Relaxed structures: CoZn2O3

In CoZn2O3, every Co atom was replaced by Mn or Ni. Each began in the structure of CoZn2O3, and the atoms and the lattice relaxed within its symmetry.

CoZn2O3 (Cm), spin-polarized, relaxed in LDA (SIESTA):
{"group": "Cm", "cell": {"a": 5.493, "b": 9.488, "c": 3.144, "beta": 124.9}, "sites": [["Co", "2a", 0.0057, 0, 0.0049], ["O", "2a", 0.2429, 0, 0.7421], ["O", "4b", 0.2519, 0.3355, 0.7522], ["Zn", "4b", 0.4989, 0.1671, 0.9993]]}

MnZn2O3 (Cm), spin-polarized, relaxed in LDA (SIESTA):
{"group": "Cm", "cell": {"a": 5.574, "b": 9.614, "c": 3.147, "beta": 124.35}, "sites": [["Mn", "2a", 0.0005, 0, 0.0003], ["O", "2a", 0.2419, 0.5, 0.2421], ["O", "4b", 0.2527, 0.1696, 0.2528], ["Zn", "4b", 0.0011, 0.3325, 0.001]]}

MnZn2O3 (Cm), held on the lattice of CoZn2O3, spin-polarized, relaxed in PBEsol (VASP):
{"group": "Cm", "cell": {"a": 5.56, "b": 9.62, "c": 3.191, "beta": 125.02}, "sites": [["Mn", "2a", 0.4999, 0.5, 0.9993], ["O", "2a", 0.257, 0, 0.7567], ["O", "4b", 0.2458, 0.3301, 0.746], ["Zn", "4b", 0.0008, 0.3329, 0.001]]}

MnZn2O3 (Cm), held on the lattice of CoZn2O3, spin-polarized, relaxed in LDA (SIESTA):
{"group": "Cm", "cell": {"a": 5.491, "b": 9.492, "c": 3.144, "beta": 124.92}, "sites": [["Mn", "2a", 0.0007, 0, 0.0008], ["O", "2a", 0.2565, 0, 0.7566], ["O", "4b", 0.246, 0.3304, 0.7459], ["Zn", "4b", 0.0004, 0.3327, 0.0004]]}
